Relaxed structures: ScPb2BiO6

In ScPb2BiO6, one Bi atom in 4 was replaced by Ge, Sn or Sb. All runs used one cell of 40 atoms, in which the atoms and the lattice relaxed.

ScPb2BiO6 (P21/c), relaxed in r2SCAN:
{"group": "P2_1/c", "cell": {"a": 5.829, "b": 5.845, "c": 10.098, "beta": 125.2}, "sites": [["Bi", "2a", 0, 0, 0], ["O", "4e", 0.1787, 0.5122, 0.7495], ["O", "4e", 0.2511, 0.2161, 0.5368], ["O", "4e", 0.3209, 0.7164, 0.5376], ["Pb", "4e", 0.2559, 0.5221, 0.2498], ["Sc", "2d", 0.5, 0, 0.5]]}

ScPb2BiO6 (P21/c), relaxed in r2SCAN+rVV10:
{"group": "P2_1/c", "cell": {"a": 5.814, "b": 5.821, "c": 10.065, "beta": 125.23}, "sites": [["Bi", "2a", 0, 0, 0], ["O", "4e", 0.1788, 0.5106, 0.7497], ["O", "4e", 0.2513, 0.2159, 0.5368], ["O", "4e", 0.3212, 0.7166, 0.5379], ["Pb", "4e", 0.256, 0.5206, 0.2497], ["Sc", "2d", 0.5, 0, 0.5]]}

Ge substituting for Bi in ScPb2BiO6 (P21/c), 1 in 4, relaxed in r2SCAN:
40
Lattice="-5.7681 5.7853 -0.0088 -5.758 -5.7753 0.0107 0.0062 -0.0138 8.1658" pbc="T T T"
Sc -2.879 -2.888 0.005
Bi -5.763 0.005 0.001
Bi 0 0 0
Sc -2.884 2.893 -0.004
O -9.848 -1.214 0.201
O -4.577 1.711 0.172
O -4.544 -4.126 0.403
O -4.088 -1.195 0.385
Pb -5.83 -2.769 2.1
O -0.406 -0.158 2.052
Pb -8.672 0.076 2.072
O -6.152 0.104 2.053
O -8.14 2.742 2.054
Pb -5.607 2.949 2.129
O -8.43 -2.933 2.166
Pb -2.866 0.287 2.173
O -4.484 -4.182 3.735
O -4.141 -1.267 3.704
O -9.84 -1.37 3.946
O -4.387 1.666 3.902
Bi -2.876 -2.895 4.088
Sc -5.76 -0.002 4.084
Sc 0.003 -0.007 4.083
Ge -2.881 2.886 4.079
O -1.679 1.366 4.221
O -7.133 -1.67 4.265
O -7.036 4.179 4.433
O -7.379 1.264 4.464
Pb -5.913 -2.953 6.038
Pb -8.654 -0.291 5.995
O -3.09 2.929 6.002
O -3.38 -2.745 6.114
O -5.368 -0.108 6.115
Pb -2.848 -0.08 6.095
O -11.113 0.154 6.116
Pb -5.69 2.765 6.067
O -7.432 1.191 7.783
O -6.976 4.123 7.765
O -6.943 -1.715 7.995
O -1.672 1.211 7.967

Ge substituting for Bi in ScPb2BiO6 (P21/c), 1 in 4, relaxed in PBEsol:
40
Lattice="-5.7444 5.775 -0.0056 -5.7346 -5.7652 0.006 0.0073 -0.0081 8.1441" pbc="T T T"
Sc -2.867 -2.883 0.003
Bi -5.739 0.005 0
Bi 0 0 0
Sc -2.872 2.888 -0.003
O -9.789 -1.208 0.215
O -4.564 1.723 0.208
O -4.533 -4.101 0.403
O -4.051 -1.186 0.378
O -8.092 2.736 2.04
O -8.366 -2.913 2.148
Pb -5.822 -2.731 2.097
O -0.416 -0.169 2.054
O -6.147 0.046 2.054
Pb -8.644 0.097 2.072
Pb -2.871 0.296 2.148
Pb -5.586 2.992 2.129
O -4.493 -4.156 3.718
O -4.11 -1.239 3.699
O -9.798 -1.352 3.917
O -4.389 1.673 3.872
Bi -2.864 -2.887 4.075
Sc -5.736 0.001 4.072
Sc 0.004 -0.004 4.072
Ge -2.869 2.883 4.069
O -1.674 1.354 4.227
O -7.083 -1.672 4.273
O -7.361 1.24 4.446
O -6.979 4.158 4.426
Pb -5.886 -2.991 6.015
Pb -8.601 -0.294 5.996
Pb -5.65 2.733 6.048
O -3.106 2.914 5.997
O -3.379 -2.734 6.105
Pb -2.828 -0.095 6.073
O -5.324 -0.044 6.091
O -11.055 0.171 6.09
O -6.939 4.103 7.741
O -7.421 1.187 7.766
O -6.907 -1.721 7.936
O -1.682 1.209 7.929

Ge substituting for Bi in ScPb2BiO6 (P21/c), 1 in 4, relaxed in r2SCAN+rVV10:
40
Lattice="-5.7556 5.7584 -0.0047 -5.7467 -5.7497 0.0088 0.0046 -0.0095 8.1334" pbc="T T T"
Sc -2.873 -2.875 0.004
Bi -5.751 0.004 0.002
Bi 0 0 0
Sc -2.878 2.879 -0.002
O -9.818 -1.201 0.196
O -4.568 1.705 0.161
O -4.542 -4.098 0.398
O -4.087 -1.196 0.411
O -0.407 -0.162 2.044
O -6.137 0.141 2.046
O -8.114 2.744 2.047
Pb -5.808 -2.766 2.088
Pb -8.658 0.03 2.093
Pb -2.865 0.27 2.149
Pb -5.605 2.918 2.12
O -8.424 -2.909 2.155
O -4.463 -4.176 3.704
O -4.146 -1.271 3.677
O -9.831 -1.367 3.932
O -4.367 1.646 3.902
Bi -2.871 -2.88 4.071
Sc -5.749 0 4.069
Sc 0.002 -0.005 4.067
Ge -2.875 2.874 4.064
O -7.131 -1.647 4.236
O -1.667 1.366 4.205
O -7.035 4.175 4.434
O -7.352 1.27 4.461
Pb -5.893 -2.919 6.017
Pb -8.633 -0.271 5.989
Pb -2.839 -0.031 6.044
Pb -5.689 2.765 6.049
O -3.073 2.909 5.982
O -3.384 -2.745 6.09
O -5.361 -0.142 6.092
O -11.091 0.161 6.094
O -7.411 1.196 7.727
O -6.955 4.098 7.74
O -1.679 1.2 7.941
O -6.93 -1.706 7.977

Sn substituting for Bi in ScPb2BiO6 (P21/c), 1 in 4, relaxed in r2SCAN:
40
Lattice="-5.7865 5.83 0.0005 -5.7893 -5.8327 0.0006 0.0068 -0.0001 8.2268" pbc="T T T"
Sc -2.895 -2.916 0
Bi -5.788 -0.001 0.001
Bi 0 0 0
Sc -2.893 2.915 0
O -4.579 -4.156 0.328
O -9.912 -1.244 0.317
O -4.115 -1.225 0.33
O -4.583 1.689 0.306
O -8.292 -3.001 2.074
Pb -5.83 -2.768 2.071
O -6.218 -0.093 2.055
O -0.435 -0.067 2.056
Pb -8.718 0.113 2.093
Pb -2.915 0.232 2.114
O -8.228 2.807 2.067
Pb -5.705 3.059 2.12
O -4.576 -4.135 3.812
O -9.89 -1.253 3.843
O -4.082 -1.213 3.813
O -4.543 1.682 3.82
Bi -2.891 -2.916 4.114
Sc -5.784 -0.001 4.114
Sc 0.003 0 4.113
Sn -2.89 2.915 4.114
O -7.026 -1.684 4.408
O -7.487 1.21 4.415
O -1.679 1.25 4.385
O -6.992 4.132 4.416
Pb -5.864 -3.062 6.108
Pb -8.654 -0.235 6.113
Pb -2.851 -0.116 6.135
O -3.341 -2.81 6.161
O -11.134 0.065 6.172
O -5.351 0.09 6.173
Pb -5.739 2.765 6.157
O -3.277 2.999 6.154
O -6.986 -1.692 7.922
O -7.454 1.222 7.898
O -1.657 1.242 7.911
O -6.99 4.153 7.9

Sn substituting for Bi in ScPb2BiO6 (P21/c), 1 in 4, relaxed in PBEsol:
40
Lattice="-5.763 5.8202 0.0007 -5.7651 -5.8222 -0.0007 0.0077 0.001 8.2016" pbc="T T T"
Sc -2.883 -2.911 0
Bi -5.764 -0.001 0
Bi 0 0 0
Sc -2.882 2.91 0
O -4.565 -4.132 0.339
O -9.852 -1.236 0.321
O -4.079 -1.217 0.341
O -4.572 1.704 0.314
O -8.25 -2.997 2.058
Pb -5.804 -2.736 2.066
O -6.209 -0.106 2.056
O -0.447 -0.086 2.058
Pb -8.687 0.139 2.086
Pb -2.909 0.253 2.104
O -8.173 2.79 2.051
Pb -5.676 3.083 2.115
O -4.571 -4.125 3.787
O -9.849 -1.24 3.826
O -4.061 -1.197 3.79
O -4.538 1.681 3.803
Bi -2.879 -2.911 4.1
Sc -5.76 -0.001 4.101
Sc 0.004 0 4.101
Sn -2.878 2.911 4.101
O -6.982 -1.682 4.399
O -7.459 1.196 4.411
O -1.671 1.238 4.376
O -6.949 4.124 4.415
Pb -5.844 -3.084 6.087
Pb -8.612 -0.254 6.098
Pb -2.833 -0.14 6.115
O -11.073 0.085 6.144
O -5.312 0.105 6.145
Pb -5.716 2.735 6.135
O -3.271 2.996 6.143
O -3.348 -2.791 6.15
O -6.949 -1.705 7.887
O -7.442 1.216 7.86
O -1.668 1.235 7.88
O -6.956 4.131 7.862

Sn substituting for Bi in ScPb2BiO6 (P21/c), 1 in 4, relaxed in r2SCAN+rVV10:
40
Lattice="-5.771 5.8059 0.0003 -5.7733 -5.8081 0.0003 0.0072 0 8.1991" pbc="T T T"
Sc -2.887 -2.904 0
Bi -5.772 -0.001 0
Bi 0 0 0
Sc -2.886 2.903 0
O -4.569 -4.133 0.326
O -9.881 -1.236 0.315
O -4.103 -1.22 0.333
O -4.571 1.685 0.305
O -6.203 -0.084 2.049
O -0.432 -0.064 2.05
O -8.269 -2.978 2.065
Pb -5.812 -2.758 2.065
Pb -8.697 0.106 2.088
Pb -2.908 0.224 2.103
O -8.203 2.802 2.058
Pb -5.691 3.042 2.11
O -4.563 -4.12 3.794
O -9.863 -1.245 3.83
O -4.073 -1.209 3.798
O -4.532 1.675 3.806
Bi -2.883 -2.904 4.1
Sc -5.769 -0.001 4.1
Sc 0.004 0 4.1
Sn -2.882 2.903 4.1
O -7.005 -1.677 4.393
O -7.464 1.206 4.402
O -1.675 1.243 4.37
O -6.974 4.117 4.405
Pb -5.846 -3.044 6.09
O -3.334 -2.804 6.141
Pb -8.629 -0.227 6.097
Pb -2.841 -0.108 6.112
O -11.105 0.061 6.15
Pb -5.725 2.756 6.134
O -3.268 2.976 6.134
O -5.334 0.081 6.151
O -6.966 -1.687 7.895
O -7.434 1.218 7.866
O -1.656 1.233 7.885
O -6.968 4.131 7.873

Sb substituting for Bi in ScPb2BiO6 (P21/c), 1 in 4, relaxed in r2SCAN:
40
Lattice="-5.8313 5.804 0.0088 -5.8352 -5.808 -0.0015 0.0025 0.0072 8.1896" pbc="T T T"
Sc -2.918 -2.904 -0.001
Bi -5.833 -0.002 0.004
Bi 0 0 0
Sc -2.916 2.902 0.004
O -9.999 -1.247 0.208
O -4.569 1.645 0.201
O -4.545 -4.193 0.384
O -4.24 -1.31 0.416
O -8.528 -2.921 2.119
Pb -5.764 -2.821 2.052
O -0.378 -0.145 2.051
Pb -8.837 -0.002 2.09
Pb -2.902 0.127 2.074
O -6.223 0.177 2.054
O -8.263 2.846 2.064
Pb -5.748 2.851 2.083
O -4.468 -4.263 3.694
O -4.281 -1.357 3.7
O -10.021 -1.362 3.92
O -4.438 1.61 3.907
Bi -2.916 -2.9 4.094
Sc -5.832 0.002 4.098
Sc 0.001 0.004 4.095
Sb -2.914 2.906 4.099
O -7.226 -1.607 4.29
O -1.643 1.365 4.277
O -7.383 1.361 4.497
O -7.197 4.267 4.502
Pb -5.916 -2.847 6.114
O -3.401 -2.842 6.133
O -5.441 -0.174 6.143
Pb -8.762 -0.124 6.123
Pb -2.827 0.005 6.107
O -11.286 0.148 6.146
Pb -5.9 2.825 6.145
O -3.136 2.924 6.078
O -7.424 1.314 7.781
O -7.119 4.196 7.813
O -7.095 -1.642 7.996
O -1.665 1.25 7.989

Sb substituting for Bi in ScPb2BiO6 (P21/c), 1 in 4, relaxed in PBEsol:
40
Lattice="-5.7921 5.7973 0.0052 -5.791 -5.7963 -0.0035 0.0064 0.0061 8.186" pbc="T T T"
Sc -2.896 -2.898 -0.002
Bi -5.792 0 0.001
Bi 0 0 0
Sc -2.896 2.899 0.003
O -9.897 -1.227 0.229
O -4.568 1.686 0.236
O -4.552 -4.138 0.357
O -4.144 -1.256 0.372
O -8.209 2.791 2.049
O -8.399 -2.926 2.106
Pb -5.773 -2.747 2.061
O -0.391 -0.161 2.058
O -6.203 0.046 2.059
Pb -8.742 0.098 2.068
Pb -2.901 0.177 2.073
Pb -5.716 2.978 2.076
O -4.498 -4.203 3.724
O -4.193 -1.29 3.718
O -9.926 -1.327 3.891
O -4.451 1.644 3.868
Bi -2.892 -2.895 4.091
Sc -5.788 0.004 4.094
Sc 0.003 0.003 4.093
Sb -2.893 2.902 4.096
O -7.126 -1.637 4.32
O -1.651 1.334 4.297
O -7.384 1.297 4.469
O -7.079 4.21 4.464
Pb -5.861 -2.971 6.112
O -3.368 -2.784 6.139
Pb -8.676 -0.17 6.114
Pb -2.834 -0.091 6.12
O -5.374 -0.039 6.129
O -11.185 0.168 6.13
Pb -5.803 2.754 6.127
O -3.177 2.933 6.081
O -7.433 1.263 7.815
O -7.025 4.146 7.83
O -7.008 -1.679 7.952
O -1.679 1.235 7.958

Sb substituting for Bi in ScPb2BiO6 (P21/c), 1 in 4, relaxed in r2SCAN+rVV10:
40
Lattice="-5.8086 5.7817 0.0084 -5.8128 -5.7859 -0.0035 0.0041 0.0084 8.1671" pbc="T T T"
Sc -2.906 -2.893 -0.002
Bi -5.811 -0.002 0.002
Bi 0 0 0
Sc -2.904 2.891 0.004
O -9.955 -1.238 0.208
O -4.562 1.651 0.189
O -4.538 -4.167 0.377
O -4.207 -1.29 0.404
O -0.379 -0.147 2.045
O -6.195 0.167 2.047
O -8.489 -2.912 2.109
Pb -5.767 -2.804 2.051
Pb -8.792 0.013 2.079
Pb -2.895 0.122 2.067
O -8.228 2.833 2.056
Pb -5.727 2.863 2.074
O -4.456 -4.24 3.686
O -4.255 -1.342 3.693
O -9.983 -1.355 3.905
O -4.426 1.609 3.903
Bi -2.904 -2.889 4.082
Sc -5.809 0.002 4.086
Sc 0.002 0.004 4.084
Sb -2.902 2.895 4.088
O -7.191 -1.604 4.269
O -1.634 1.359 4.267
O -7.362 1.347 4.479
O -7.161 4.245 4.486
Pb -5.89 -2.859 6.098
O -3.389 -2.829 6.116
O -5.422 -0.163 6.125
Pb -8.722 -0.118 6.105
Pb -2.825 -0.009 6.093
O -11.238 0.151 6.127
Pb -5.85 2.809 6.122
O -3.129 2.916 6.063
O -7.411 1.295 7.768
O -7.079 4.171 7.795
O -7.055 -1.647 7.983
O -1.662 1.242 7.964
